Relaxed structures: Sn4Se3STe4

Biaxial strain was applied to a sheet of Sn4Se3STe4 in its plane. Positive strain is tensile. Only the atoms relaxed in the strained cells.

A sheet of Sn4Se3STe4, relaxed in PBE (GPAW):
12
Lattice="7.9198 0 0 -3.9599 6.8587 0 0 0 16.3461" pbc="T T F"
Te 1.982 1.144 6.477
Te 5.938 1.144 6.477
Te 0 4.572 6.491
Te 3.96 4.57 6.477
Sn 0 2.267 8.329
Sn 3.96 2.286 8.326
Sn -1.997 5.725 8.329
Sn 1.997 5.725 8.329
S 0 0 9.729
Se 3.96 0.009 9.896
Se 1.988 3.425 9.896
Se 5.932 3.425 9.896

A sheet of Sn4Se3STe4, -1% biaxial strain in its plane, relaxed in PBE (GPAW):
12
Lattice="7.8403 0 0 -3.9201 6.7899 0 0 0 16.3461" pbc="T T F"
Te 1.961 1.132 6.465
Te 5.88 1.132 6.465
Te 0 4.527 6.478
Te 3.92 4.526 6.465
Sn 0 2.245 8.33
Sn 3.92 2.263 8.324
Sn -1.976 5.667 8.33
Sn 1.976 5.667 8.33
S 0 0 9.742
Se 3.92 0.009 9.908
Se 1.968 3.391 9.908
Se 5.873 3.391 9.908

A sheet of Sn4Se3STe4, +1% biaxial strain in its plane, relaxed in PBE (GPAW):
12
Lattice="7.9987 0 0 -3.9993 6.9271 0 0 0 16.3461" pbc="T T F"
Te 2.002 1.156 6.49
Te 5.996 1.156 6.49
Te 0 4.618 6.504
Te 3.999 4.615 6.49
Sn 0 2.288 8.328
Sn 3.999 2.309 8.328
Sn -2.018 5.783 8.328
Sn 2.018 5.783 8.328
S 0 0 9.716
Se 3.999 0.008 9.884
Se 2.007 3.459 9.884
Se 5.992 3.459 9.884

A sheet of Sn4Se3STe4, +2% biaxial strain in its plane, relaxed in PBE (GPAW):
12
Lattice="8.0779 0 0 -4.0389 6.9957 0 0 0 16.3461" pbc="T T F"
Te 2.014 1.163 6.512
Te 6.064 1.163 6.512
Te 0 4.664 6.524
Te 4.039 4.67 6.512
Sn 0 2.311 8.321
Sn 4.039 2.332 8.321
Sn -2.037 5.84 8.321
Sn 2.037 5.84 8.321
S 0 0 9.7
Se -2.018 3.499 9.87
Se 2.018 3.499 9.87
Se 0 6.993 9.87
